Trigonal Co3Ni2 from first principles

The starting structure is that of Co (P6_3/mmc), with 2/5 of the Co replaced by Ni in one ordered arrangement.

Method
Structure relaxed by PBEsol in the program VASP. Relaxed separately: the machine-learned potential PET-OMat-S.

Computing times, on virtual CPUs of a shared AMD EPYC server
Method | k-points | One run
PBEsol (VASP) | 15×15×2 | not given
r2SCAN-L (VASP) | 15×15×2 | not given
PET-OMat-S | n/a | under 1 s on 1 CPU
PBEsol+DMFT (w2dynamics) | 22×22×2 | 17 min on 16 CPUs
One run is the wall time to compute the 10-atom cell from scratch, at fixed geometry with those k-points, plus any analysis of its bands, orbitals and charges, which differs between methods. DMFT's k-points and times are for primitive cells, which can have fewer atoms, and one run covers its bands and all the iterations of its loop.

The anisotropy is the energy with the spins across an axis, as a mean over such directions, less that with them along it. Here that axis is the crystal's main axis of symmetry. It is the spin-orbit part alone, with no dipolar or shape energy, for a perfectly ordered crystal at 0 K, from the magnetic force theorem on a finer k-mesh than the one listed (in the first method, 30×30×3). In tests on 17 metals, PBEsol gave the measured sign for 16, but came within a factor of two for only 10. The spins were started parallel, and another order may lie lower.

Structure
The crystal is trigonal (P-3m1). Its primitive cell in POSCAR format:
Co3Ni2
1.0
2.453 0 0
-1.2265 2.1243 0
0 0 19.8988
Co Ni
6 4
Direct
0.3333 0.6667 0.6499
0.6667 0.3333 0.7485
0.3333 0.6667 0.2515
0.6667 0.3333 0.3501
0.3333 0.6667 0.4506
0.6667 0.3333 0.5494
0.3333 0.6667 0.8483
0.6667 0.3333 0.9497
0.3333 0.6667 0.0503
0.6667 0.3333 0.1517

Stability
At 0 K, PET-OMat-S finds no imaginary vibration at the zone centre.

Properties
Property | PBEsol | PET-OMat-S
Formation energy (eV/atom) | 0.002 | 0.004
Spin moment per atom (μB) | 1.22 | n/a
Volume per atom (Å³) | 10.37 | 10.79
Magnetocrystalline anisotropy (positive for an easy axis), in meV/atom | 0.019 | n/a
Magnetocrystalline anisotropy per volume (positive for an easy axis), in MJ/m³ | 0.30 | n/a

It has no band gap in PBEsol, and the states at the Fermi level are mainly Ni d and Co d. Dynamical mean-field theory (PBEsol+DMFT in w2dynamics; U = 7.3 eV and J = 0.88 eV on Co d; U = 8.5 eV and J = 0.93 eV on Ni d) describes the paramagnet at 600 K. Such results depend on U and J. The paramagnet is a Fermi liquid. It has a mass enhancement of 2.1 and unscreened d moments of up to 0.7 μB.